Ta2NbN3 (P-3m1)

This crystal was derived from Ta2NbN3 (P63/mmc; itself made from TaN by substitution) by rearranging the Nb and Ta atoms into a pattern of space group P-3m1.

How was it computed?
PBEsol: plane-wave DFT (GPAW), gave the structure
PET-OMat-S: machine-learned potential, relaxed for itself

Computing times, on virtual CPUs of a shared server
Method | k-points | One run
PBEsol (GPAW) | 12×12×2 | 2.3 min on 6 CPUs
r2SCAN (VASP) | 12×12×2 | not given
PET-OMat-S | n/a | under 1 s on 1 CPU
One run is the wall time to compute the 12-atom cell from scratch, at fixed geometry with those k-points, plus any analysis of its bands, orbitals and charges, which differs between methods.

The density of states is a broadened average over interpolated bands, and can be 20% or more from the value at the Fermi level itself. The k-mesh alone can make changes of about 3% in the density of states, so its trend here is hardly resolved.

Where are the atoms?
The crystal is trigonal (P-3m1). Its primitive cell in fractional coordinates:
a, b, c = 2.896, 2.896, 17.522 Å; α, β, γ = 90°, 90°, 120°
N 0.6667 0.3333 0.2491
N 0.3333 0.6667 0.0843
N 0.6667 0.3333 0.5832
N 0.3333 0.6667 0.4172
N 0.6667 0.3333 0.9161
N 0.3333 0.6667 0.7501
Nb 0 0 0.0003
Nb 0 0 0.333
Ta 0 0 0.4994
Ta 0 0 0.1667
Ta 0 0 0.6667
Ta 0 0 0.834

What does the calculation predict?
Property | Method and value
Formation energy (eV/atom) | PBEsol gives −1.157, PET-OMat-S gives −0.957
Volume per atom (Å³) | PBEsol gives 10.60, PET-OMat-S gives 10.99
Bulk modulus (GPa) | PET-OMat-S gives 317
Density of states within 0.4 eV of E_F (states/eV per atom) | PBEsol gives 0.27

It has no band gap in PBEsol, and the states at the Fermi level are mainly Ta d and Nb d.

What is known of its stability?
At 0 K, PET-OMat-S finds no imaginary vibration in a supercell of 48 atoms.